Relaxed structures: FeNi2

Biaxial strain was applied to FeNi2 in the (100) plane. Positive strain is tensile. The atoms and the rest of the lattice relaxed, so that the only stress is the imposed one.

FeNi2 (Cmmm), -1.5% biaxial strain in the (100) plane, spin-polarized, relaxed in PBE (VASP):
{"group": "Cmmm", "cell": {"a": 3.597, "b": 10.508, "c": 3.504}, "sites": [["Fe", "4i", 0, 0.3346, 0], ["Ni", "2a", 0, 0, 0], ["Ni", "2c", 0, 0.5, 0.5], ["Ni", "4j", 0, 0.1664, 0.5]]}

FeNi2 (Cmmm), -0.75% biaxial strain in the (100) plane, spin-polarized, relaxed in PBE (VASP):
{"group": "Cmmm", "cell": {"a": 3.566, "b": 10.588, "c": 3.531}, "sites": [["Fe", "4i", 0, 0.3347, 0], ["Ni", "2a", 0, 0, 0], ["Ni", "2c", 0, 0.5, 0.5], ["Ni", "4j", 0, 0.1663, 0.5]]}

FeNi2 (Cmmm), +0.75% biaxial strain in the (100) plane, spin-polarized, relaxed in PBE (VASP):
{"group": "Cmmm", "cell": {"a": 3.503, "b": 10.748, "c": 3.584}, "sites": [["Fe", "4i", 0, 0.1652, 0], ["Ni", "2b", 0, 0.5, 0], ["Ni", "2d", 0, 0, 0.5], ["Ni", "4j", 0, 0.334, 0.5]]}

FeNi2 (Cmmm), +1.5% biaxial strain in the (100) plane, spin-polarized, relaxed in PBE (VASP):
{"group": "Cmmm", "cell": {"a": 3.47, "b": 10.828, "c": 3.611}, "sites": [["Fe", "4i", 0, 0.1652, 0], ["Ni", "2b", 0, 0.5, 0], ["Ni", "2d", 0, 0, 0.5], ["Ni", "4j", 0, 0.3342, 0.5]]}

FeNi2 (Cmmm), +1.5% biaxial strain in the (100) plane, other dimensions held, spin-polarized, relaxed in PBE (VASP):
{"group": "Cmmm", "cell": {"a": 3.535, "b": 10.828, "c": 3.611}, "sites": [["Fe", "4i", 0, 0.1651, 0], ["Ni", "2b", 0, 0.5, 0], ["Ni", "2d", 0, 0, 0.5], ["Ni", "4j", 0, 0.3341, 0.5]]}
